Relaxed structures: Al8C3Si3

One point defect at a time was put into Al8C3Si3: Al vacancy (site 1 of 4); Si vacancy (7-fold site); Si vacancy (8-fold site). The perfect cell has 28 atoms. Its lattice was held, and the atoms relaxed.

Al8C3Si3 (P-1), relaxed in PBEsol (VASP):
{"group": "P-1", "cell": {"a": 3.432, "b": 6.759, "c": 9.18, "alpha": 103.65, "beta": 100.77, "gamma": 90.0}, "sites": [["Al", "2i", 0.0603, 0.3005, 0.121], ["Al", "2i", 0.205, 0.0705, 0.4102], ["Al", "2i", 0.3551, 0.3821, 0.7091], ["Al", "2i", 0.4381, 0.0812, 0.8771], ["C", "1a", 0, 0, 0], ["C", "2i", 0.3272, 0.0765, 0.6543], ["Si", "1e", 0.5, 0.5, 0], ["Si", "2i", 0.203, 0.4324, 0.4066]]}

A neutral Al vacancy (site 1 of 4) in Al8C3Si3 (P-1), 28-atom cell, relaxed in PBEsol (VASP) (doubtful: the result may have an error that comes from the set-up or the analysis):
27
Lattice="0 6.8639 0 1.1508 3.4319 -6.6607 -8.9954 -1.716 0.6451" pbc="T T T"
Al -0.109 5.148 -6.153
C -2.064 8.565 -6.115
C -2.069 5.16 -5.931
Al -4.083 8.557 -5.851
Al -4.218 5.178 -5.781
Al -0.156 8.547 -5.839
Al -7.116 1.909 -4.087
Al -7.094 4.933 -4.068
Al -1.971 5.178 -3.939
Si -4.64 1.694 -3.485
Si -4.637 5.201 -3.311
Si 0.453 5.109 -3.195
Si -8.26 6.859 -2.823
Si -3.212 3.345 -2.716
Si -3.133 6.996 -2.643
Al -0.778 3.167 -1.981
Al -5.892 3.398 -2.036
Al -5.912 6.917 -2.024
Al -0.712 7.096 -1.977
Al -3.583 3.422 -0.282
Al -3.601 0.005 -0.233
C -5.869 3.425 -0.061
C -5.765 0.018 -0.048
C -0.03 0.008 -0.017
Al -7.89 3.428 -0.004
C -0.051 3.424 -0.02
Al -7.687 -0.002 0.347

A neutral Si vacancy (7-fold site) in Al8C3Si3 (P-1), 28-atom cell, relaxed in PBEsol (VASP):
27
Lattice="0 6.8639 0 1.1508 3.4319 -6.6607 -8.9954 -1.716 0.6451" pbc="T T T"
C -7.842 5.139 -5.99
Al -0.06 5.087 -5.966
C -2.001 8.587 -6.009
Al 0.007 8.623 -6.034
C -2.062 5.139 -5.87
Al -4.266 5.145 -5.733
Al -4.356 8.588 -5.664
Al -6.721 1.77 -4.204
Al -1.878 1.737 -4.04
Al -7.136 5.083 -3.999
Al -2.039 5.13 -3.849
Si 0.539 4.991 -3.308
Si -4.727 5.155 -3.285
Si -8.349 0.156 -2.766
Si -3.292 3.204 -2.678
Si -3.257 7.08 -2.695
Al -5.792 0.319 -2.076
Al -5.798 3.141 -2.051
Al -0.753 6.921 -2.051
Al -0.875 3.356 -1.88
Al -3.656 0.01 -0.209
Al -3.647 3.422 -0.181
C -5.795 0.011 -0.063
Al -7.787 3.434 -0.072
C -0.026 6.874 -0.096
Al -7.787 0.006 -0.01
C -5.793 3.43 -0.04

A neutral Si vacancy (8-fold site) in Al8C3Si3 (P-1), 28-atom cell, relaxed in PBEsol (VASP):
27
Lattice="0 6.8639 0 1.1508 3.4319 -6.6607 -8.9954 -1.716 0.6451" pbc="T T T"
Al -0.098 5.142 -6.199
C -2.073 5.129 -6.013
Al -0.051 8.586 -6.031
C -2.044 8.6 -5.898
Al -4.203 5.117 -5.826
Al -4.228 8.612 -5.741
Al -1.761 5.116 -4.027
Al -1.913 1.757 -3.89
Al -7.386 2.056 -3.92
Al -7.421 4.798 -3.923
Si -4.703 5.102 -3.419
Si 0.575 1.716 -3.33
Si -4.721 1.757 -3.326
Si -3.123 6.823 -2.689
Si -3.141 3.478 -2.597
Al -0.424 3.782 -2.092
Al -0.459 6.524 -2.096
Al -5.932 6.823 -2.126
Al -6.083 3.463 -1.988
Al -3.617 -0.032 -0.275
Al -3.642 3.462 -0.19
C -5.8 -0.02 -0.118
Al -7.794 -0.006 0.016
C 0 0 0
C 0 3.432 0
C -5.772 3.451 -0.003
Al -7.746 3.438 0.184
